Relaxed structures: InGaAl2Se6

Biaxial strain was applied to InGaAl2Se6 in the (10-10) plane. Positive strain is tensile. Indices refer to the conventional cell of the ordered crystal (P-3m1). The atoms and the rest of the lattice relaxed, so that the only stress is the imposed one.

InGaAl2Se6 (P-3m1), relaxed in PBE+D3(BJ) (VASP):
{"group": "P-3m1", "cell": {"a": 3.852, "c": 18.334}, "sites": [["Al", "2d", "1/3", "2/3", 0.2933], ["Ga", "1b", 0, 0, 0.5], ["In", "1a", 0, 0, 0], ["Se", "2c", 0, 0, 0.2387], ["Se", "2d", "1/3", "2/3", 0.0877], ["Se", "2d", "1/3", "2/3", 0.4231]]}

InGaAl2Se6 (P-3m1), -1.5% biaxial strain in the (10-10) plane, relaxed in PBE+D3(BJ) (VASP):
{"group": "C2/m", "cell": {"a": 6.786, "b": 3.794, "c": 18.058, "beta": 90.27}, "sites": [["Al", "4i", 0.1578, 0.5, 0.7089], ["Ga", "2c", 0, 0, 0.5], ["In", "2a", 0, 0, 0], ["Se", "4i", 0.0116, 0, 0.2369], ["Se", "4i", 0.1696, 0.5, 0.9116], ["Se", "4i", 0.1701, 0.5, 0.5774]]}

InGaAl2Se6 (P-3m1), +1.5% biaxial strain in the (10-10) plane, relaxed in PBE+D3(BJ) (VASP):
{"group": "C2/m", "cell": {"a": 6.564, "b": 3.909, "c": 18.608, "beta": 90.25}, "sites": [["Al", "4i", 0.1776, 0.5, 0.2958], ["Ga", "2c", 0, 0, 0.5], ["In", "2a", 0, 0, 0], ["Se", "4i", 0.0136, 0, 0.2411], ["Se", "4i", 0.1627, 0.5, 0.4236], ["Se", "4i", 0.1638, 0.5, 0.087]]}

InGaAl2Se6 (P-3m1), +3% biaxial strain in the (10-10) plane, relaxed in PBE+D3(BJ) (VASP):
{"group": "C2/m", "cell": {"a": 6.493, "b": 3.967, "c": 18.882, "beta": 90.02}, "sites": [["Al", "4i", 0.1857, 0.5, 0.7018], ["Ga", "2c", 0, 0, 0.5], ["In", "2a", 0, 0, 0], ["Se", "4i", 0.0253, 0, 0.7561], ["Se", "4i", 0.1609, 0.5, 0.9139], ["Se", "4i", 0.1618, 0.5, 0.5758]]}

InGaAl2Se6 (P-3m1), +3% biaxial strain in the (10-10) plane, other dimensions held, relaxed in PBE+D3(BJ) (VASP):
{"group": "C2/m", "cell": {"a": 6.671, "b": 3.967, "c": 18.883, "beta": 90.0}, "sites": [["Al", "4i", 0.1765, 0.5, 0.2983], ["Ga", "2c", 0, 0, 0.5], ["In", "2a", 0, 0, 0], ["Se", "4i", 0.0128, 0, 0.2453], ["Se", "4i", 0.1638, 0.5, 0.0852], ["Se", "4i", 0.164, 0.5, 0.4247]]}
